MgPbS2 (P4/mmm)

The starting structure is that of PbS (Fm-3m), with 1/2 of the Pb replaced by Mg in one ordered arrangement.

Structure relaxed by PBEsol in the program VASP. Relaxed separately: the machine-learned potential PET-OMat-S.

Computing times, on virtual CPUs of a shared server
Method | k-points | One run
PBEsol (VASP) | 10×10×7 | 2 min on 1 CPU
r2SCAN (VASP) | 10×10×7 | 10 min on 1 CPU
HSEsol (VASP) | 6×6×4 | 12 min on 4 CPUs
PET-OMat-S | n/a | under 1 s on 1 CPU
One run is the wall time to compute the 4-atom cell from scratch, at fixed geometry with those k-points, plus any analysis of its bands, orbitals and charges, which differs between methods.

A machine-learned potential finds that this structure, once disturbed, distorts and gains at least 58 meV per atom. The formation energy's elemental references include the S8 molecule.

data_MgPbS2
_symmetry_space_group_name_H-M 'P4/mmm'
_symmetry_Int_Tables_number 123
_cell_length_a 3.979
_cell_length_b 3.979
_cell_length_c 5.614
_cell_angle_alpha 90
_cell_angle_beta 90
_cell_angle_gamma 90
loop_
_atom_site_label
_atom_site_fract_x
_atom_site_fract_y
_atom_site_fract_z
Mg1 0.5 0.5 0.5
S1 0 0 0.5
S2 0.5 0.5 0
Pb1 0 0 0

Mg has 6 S at 2.81 Å; Pb has 6 S at 2.81 Å.

At 0 K, PET-OMat-S finds it unstable, with imaginary vibration at the zone centre (down to 93i cm⁻¹).

Property | Method and value
Formation energy (eV/atom) | PBEsol gives −0.857, PET-OMat-S gives −0.812
Volume per atom (Å³) | PBEsol gives 22.22, PET-OMat-S gives 23.16
Bulk modulus (GPa) | PET-OMat-S gives 59

It has no band gap in PBEsol.